Relaxed structures: Ni3Sn3Bi

The amount of Cu in Ni3Sn3Bi was varied, by putting it in place of one Ni atom (next to 1 Bi, 3 Ni and 6 Sn) in cells of 35 and 14 atoms. In each cell the atoms and the lattice relaxed.

Cu substituting for Ni (next to 1 Bi, 3 Ni and 6 Sn) in Ni3Sn3Bi (Cm), 6.67% Cu, relaxed in r2SCAN:
35
Lattice="-6.1895 6.1542 -0.0475 -7.5078 -2.0429 5.0769 4.8631 6.1546 5.1907" pbc="T T T"
Ni -6.163 6.162 0.047
Sn -2.393 4.061 0.894
Sn -5.678 4.053 1.528
Sn 0.512 2.103 1.584
Ni -3.945 2.051 1.704
Cu -3.993 6.156 1.696
Ni -3.653 4.142 3.334
Ni -3.652 8.174 3.336
Ni -3.644 0.004 3.367
Bi -1.794 2.06 3.527
Bi -7.978 4.119 3.461
Bi -1.743 6.146 3.538
Sn -11.321 4.11 4.08
Sn -5.138 2.068 4.16
Sn 1.061 4.099 4.222
Sn -5.146 6.156 4.223
Ni -7.508 2.075 5.132
Ni -1.309 4.1 5.213
Ni -7.509 6.16 5.165
Ni -1.326 8.189 5.196
Sn -3.717 4.11 6.035
Sn -9.902 6.211 5.98
Sn -3.723 8.208 6.036
Sn 2.471 6.164 6.092
Sn -6.939 4.11 6.661
Sn -0.752 6.152 6.715
Sn -6.939 8.206 6.675
Ni -5.272 2.068 6.825
Ni -5.254 10.259 6.825
Ni -5.267 6.16 6.864
Ni -4.95 4.099 8.507
Ni -4.963 8.214 8.517
Bi -3.094 6.159 8.645
Bi -9.288 8.22 8.604
Sn -6.459 6.145 9.304

Cu substituting for Ni (next to 1 Bi, 3 Ni and 6 Sn) in Ni3Sn3Bi (Cm), 6.67% Cu, relaxed in PBEsol:
35
Lattice="-6.1543 6.1186 -0.0289 -7.479 -2.0298 5.069 4.8186 6.1175 5.1454" pbc="T T T"
Ni -6.128 6.125 0.066
Sn -2.372 4.038 0.909
Sn -5.65 4.032 1.534
Sn 0.504 2.088 1.572
Ni -3.927 2.04 1.705
Cu -3.97 6.12 1.696
Ni -3.637 4.115 3.332
Ni -3.636 8.129 3.335
Ni -3.632 0.005 3.363
Bi -1.795 2.046 3.515
Bi -7.943 4.098 3.465
Bi -1.747 6.11 3.52
Sn -5.133 2.056 4.139
Sn -11.28 4.085 4.077
Sn 1.03 4.073 4.182
Sn -5.141 6.12 4.198
Ni -7.482 2.064 5.121
Ni -1.32 4.076 5.185
Ni -7.483 6.124 5.157
Ni -1.337 8.141 5.167
Sn -3.704 4.086 6.02
Sn -9.854 6.175 5.986
Sn -3.711 8.16 6.024
Sn 2.447 6.13 6.058
Sn -6.921 4.085 6.638
Sn -0.771 6.116 6.673
Sn -6.922 8.159 6.651
Ni -5.26 2.056 6.8
Ni -5.255 6.124 6.834
Ni -5.244 10.2 6.799
Ni -4.947 4.077 8.476
Ni -4.956 8.166 8.486
Bi -3.103 6.121 8.606
Bi -9.262 8.173 8.582
Sn -6.461 6.112 9.255

Cu substituting for Ni (next to 1 Bi, 3 Ni and 6 Sn) in Ni3Sn3Bi (Cm), 16.7% Cu, relaxed in r2SCAN:
14
Lattice="-6.199 -2.0571 -0.056 1.3218 4.1146 -5.163 1.3202 -4.1089 -5.159" pbc="T T T"
Ni -3.5 -2.047 -10.265
Cu -1.337 -2.052 -8.625
Ni -1.011 -0.028 -6.977
Bi 0.857 2.075 -6.77
Bi 0.887 -2.073 -6.745
Sn -2.515 -2.06 -6.099
Ni -4.889 -2.056 -5.169
Sn -1.051 -4.062 -4.266
Sn -1.077 -0.047 -4.276
Sn -4.357 -4.057 -3.615
Sn -4.356 -0.047 -3.63
Ni -2.623 -2.053 -3.446
Ni -2.33 0.029 -1.807
Sn -3.798 -2.051 -1.009

Cu substituting for Ni (next to 1 Bi, 3 Ni and 6 Sn) in Ni3Sn3Bi (Cm), 16.7% Cu, relaxed in PBEsol:
14
Lattice="-6.1573 -2.048 -0.0322 1.3326 4.0957 -5.1311 1.3301 -4.0889 -5.1263" pbc="T T T"
Ni -3.436 -2.037 -10.176
Cu -1.292 -2.041 -8.559
Ni -0.968 -0.024 -6.913
Bi 0.901 -2.065 -6.702
Bi 0.875 2.068 -6.723
Sn -2.488 -2.049 -6.065
Ni 1.317 0.002 -5.086
Sn -1.018 -4.041 -4.217
Sn -1.045 -0.049 -4.227
Sn -4.314 -4.039 -3.574
Sn -4.315 -0.046 -3.589
Ni -2.595 -2.044 -3.416
Ni -2.304 0.025 -1.778
Sn -3.781 -2.041 -0.999
